MgLaCu2Ge2 (P-3m1)

This crystal was derived from MgLaPd2Ge2 (P-3m1) by replacing Pd by Cu.

r2SCAN: meta-GGA DFT (our DFT code), gave the structure
PBEsol: plane-wave DFT (our DFT code), relaxed for itself

Computing times, on virtual CPUs of a shared AMD EPYC server
Method | k-points | One run
r2SCAN (our DFT code) | 11×11×6 | 50 s on 1 CPU
PBEsol (our DFT code) | 11×11×6 | 42 s on 1 CPU
TM (VASP) | 11×11×6 | not given
SCAN (VASP) | 11×11×6 | not given
HSE06 (our DFT code) | 9×9×5 | 57 s on 6 CPUs
One run is the wall time to compute the 6-atom cell from scratch, at fixed geometry with those k-points, plus any analysis of its bands, orbitals and charges, which differs between methods.

The plasma energy is the unscreened one, from the bands' slopes on the Fermi surface, which was sampled on a fine grid of its own, and not on the k-mesh. It is not the plasmon's energy, which is shifted by transitions between bands. Among metals that have been measured, Drude fits to optical data mostly come within 10% of such values for simple and noble metals. They are up to about 40% lower for transition metals and their compounds, and lower still for strongly correlated ones. The mean over directions is a root mean square. The resistivity is only the part that phonons cause in a perfect, ordered crystal, by the Boltzmann equation with harmonic phonons and no thermal expansion. In tests, half of 74 compounds measured 1.1 to 2 times r2SCAN's value, or 1.2 to 2.1 times PBEsol's, in part from their defects. A quarter measured more, carbides often several times as much, and a few about a third less than was computed. The mean over directions is the inverse of the mean conductivity, and is near a polycrystal's value.

Method | Formation energy (eV/atom) | Volume per atom (Å³) | Resistivity from phonons at 300 K (mean over directions), in μΩ cm | Drude plasma energy (mean over directions), in eV
r2SCAN | −0.526 | 18.47 | 22.8 | 4.48
PBEsol | −0.512 | 18.00 | 22.5 | 4.43

It has no band gap in r2SCAN. It has none in HSE06 either. BLYP in the program VASP disagrees on the volume per atom, giving 19.94 Å³.

At 0 K, r2SCAN finds no imaginary vibration in a supercell of 192 atoms.

The crystal is trigonal (P-3m1). Its primitive cell in extended XYZ format, in Å:
6
Lattice="4.2198 0 0 -2.1099 3.6545 0 0 0 7.1873" pbc="T T T"
Mg 0 0 3.594
Ge 0 2.436 5.199
Ge 2.11 1.218 1.988
Cu 0 2.436 2.369
Cu 2.11 1.218 4.818
La 0 0 0